Trigonal BGa3Al4N8 from first principles

This crystal was modelled from InGa3Al4N8 (P3m1; itself made from GaAlN2 by substitution) by replacing In by B.

Method
The geometry is from r2SCAN (our DFT code, 500 eV cutoff) under symmetry constraints. Single-point runs followed with the hybrid HSE06 (VASP). Values from PBEsol (our DFT code) follow a separate relaxation.

Computing times, on virtual CPUs of a shared AMD EPYC server
Method | k-points | One run
r2SCAN (our DFT code) | 9×9×1 | 25 s on 1 CPU
PBEsol (our DFT code) | 9×9×1 | 16 s on 1 CPU
rSCAN (GPAW) | 9×9×1 | not given
mTASK (VASP) | 9×9×1 | not given
DD-PBE0 (VASP) | 5×5×1 | not given
HSE06 (VASP) | 5×5×1 | not given
One run is the wall time to compute the 16-atom cell from scratch, at fixed geometry with those k-points, plus any analysis of its bands, orbitals and charges, which differs between methods. One run of DD-PBE0 (VASP) leaves out the run for its permittivity.

A machine-learned potential finds that this structure, once disturbed, distorts and gains at least 73 meV per atom.

Structure
The crystal is trigonal (P3m1). Its primitive cell in POSCAR format:
BGa3Al4N8
1.0
3.0847 0 0
-1.5424 2.6715 0
0 0 19.9157
N Al Ga B
8 4 3 1
Direct
0 0 0.0187
0.3333 0.6667 0.1518
0 0 0.2768
0.3333 0.6667 0.4099
0 0 0.535
0.3333 0.6667 0.6682
0 0 0.7912
0.3333 0.6667 0.8926
0.3333 0.6667 0.2463
0.3333 0.6667 0.5045
0.3333 0.6667 0.7627
0.3333 0.6667 0.9881
0 0 0.1166
0 0 0.3747
0 0 0.6328
0 0 0.8665

Properties
Property | Method and value
Band gap (eV) | r2SCAN gives 3.51, HSE06 gives 4.41, PBEsol gives 2.98
Formation energy (eV/atom) | r2SCAN gives −1.076, PBEsol gives −0.975
Volume per atom (Å³) | r2SCAN gives 10.26, PBEsol gives 10.28
Mean static permittivity | PBEsol gives 12.8
Bulk modulus (GPa) | PBEsol gives 205

In r2SCAN the gap is direct; the valence edge is mainly N p; the conduction edge is mainly N s and Ga s.

Stability
At 0 K, PBEsol finds no imaginary vibration at the zone centre, though the machine-learned potential PET-MAD-S 1.6 finds it unstable, with imaginary vibration in a supercell of 64 atoms (down to 334i cm⁻¹).